Relaxed structures: NbMoSe2Te2

In NbMoSe2Te2, one Te atom in 8 was replaced by As or Bi. All runs used one cell of 24 atoms, in which the atoms and the lattice relaxed.

As substituting for Te in NbMoSe2Te2 (P-6m2), 1 in 8, relaxed in PBE+D3(BJ) (GPAW):
{"group": "P3m1", "cell": {"a": 6.734, "c": 13.397}, "sites": [["As", "1a", 0, 0, 0.1404], ["Mo", "1a", 0, 0, 0.4989], ["Mo", "3d", 0.5002, 0.0004, 0.4981], ["Nb", "1b", "1/3", "2/3", 0.0031], ["Nb", "3d", 0.3181, 0.1591, 0.003], ["Se", "1b", "1/3", "2/3", 0.3759], ["Se", "1b", "1/3", "2/3", 0.6209], ["Se", "3d", 0.3317, 0.1658, 0.3755], ["Se", "3d", 0.3339, 0.167, 0.6211], ["Te", "1a", 0, 0, 0.8507], ["Te", "3d", 0.5005, 0.001, 0.1495], ["Te", "3d", 0.5005, 0.001, 0.8561]]}

Bi substituting for Te in NbMoSe2Te2 (P-6m2), 1 in 8, relaxed in PBE+D3(BJ) (GPAW):
{"group": "P3m1", "cell": {"a": 6.735, "c": 13.625}, "sites": [["Bi", "1a", 0, 0, 0.167], ["Mo", "1a", 0, 0, 0.5015], ["Mo", "3d", 0.0007, 0.5004, 0.5016], ["Nb", "1b", "1/3", "2/3", 0.9979], ["Nb", "3d", 0.3226, 0.1613, 0.9944], ["Se", "1b", "1/3", "2/3", 0.3802], ["Se", "1b", "1/3", "2/3", 0.6225], ["Se", "3d", 0.3335, 0.1668, 0.6222], ["Se", "3d", 0.3343, 0.1672, 0.3812], ["Te", "1a", 0, 0, 0.8464], ["Te", "3d", 0.0015, 0.5008, 0.1422], ["Te", "3d", 0.5005, 0.0009, 0.8533]]}
